Relaxed structures: ZnSiSb2

In ZnSiSb2, every Sb atom was replaced by P or Bi. Each began in the structure of ZnSiSb2, and the atoms and the lattice relaxed within its symmetry.

ZnSiBi2 (P3m1), held on the lattice of ZnSiSb2, relaxed in PBE (VASP):
{"group": "P3m1", "cell": {"a": 4.318, "c": 7.093}, "sites": [["Bi", "1a", 0, 0, 0.8888], ["Bi", "1c", "2/3", "1/3", 0.363], ["Si", "1a", 0, 0, 0.5195], ["Zn", "1c", "2/3", "1/3", 0.9786]]}
